Relaxed structures: Ta2O5

The amount of Ce in Ta2O5 was varied, by putting it in place of one Ta atom in cells of 28 and 14 atoms. In each cell the atoms and the lattice relaxed.

Ce substituting for Ta in Ta2O5 (Pmmn), 12.5% Ce, spin-polarized, relaxed in PBEsol:
28
Lattice="-3.7671 0.2694 -3.8759 3.7671 -0.2693 -3.8763 0.9231 -13.203 -0.0001" pbc="T T T"
O 1.135 -11.299 -5.819
O -0.505 -7.641 -5.84
O 1.61 -4.761 -5.819
O -0.093 -2.038 -5.819
O 2.997 -11.756 -3.881
Ta 1.141 -11.356 -3.881
Ta -2.638 -11.107 -3.881
O -0.704 -10.535 -3.881
O 1.714 -9.378 -3.881
O -2.936 -9.052 -3.882
Ce -0.537 -8.192 -3.881
Ta 3.256 -8.236 -3.881
O 1.69 -6.747 -3.88
O -2.547 -6.454 -3.881
Ta 1.624 -4.883 -3.879
Ta -2.185 -4.612 -3.879
O 3.523 -4.409 -3.881
O -0.245 -4.28 -3.881
O 1.76 -2.554 -3.881
O -2.001 -2.413 -3.881
Ta 3.711 -2.203 -3.883
Ta -0.108 -1.914 -3.883
O -0.219 -0.065 -3.882
O -3.405 0.157 -3.881
O 1.134 -11.3 -1.943
O -0.506 -7.64 -1.922
O 1.61 -4.761 -1.942
O -0.093 -2.038 -1.944

Ce substituting for Ta in Ta2O5 (Pmmn), 25% Ce, spin-polarized, relaxed in PBEsol:
14
Lattice="-3.9092 0 0 0 0.0067 -3.9427 0 -13.6161 0.0234" pbc="T T T"
O -1.955 -11.499 -3.882
O 0 -9.754 -3.92
Ta -1.955 -4.655 -3.86
O 0 -4.154 -3.928
Ta 0 -11.781 -3.809
O -1.955 -8.33 -1.984
O 0 -2.034 -2.017
O 0 -11.78 -1.909
O -1.955 -4.614 -1.938
Ta 0 -1.989 -0.148
Ce -1.955 -8.808 -0.015
O -1.955 -6.491 0.01
O -1.955 -2.45 -0.033
O 0 -0.12 -0.012
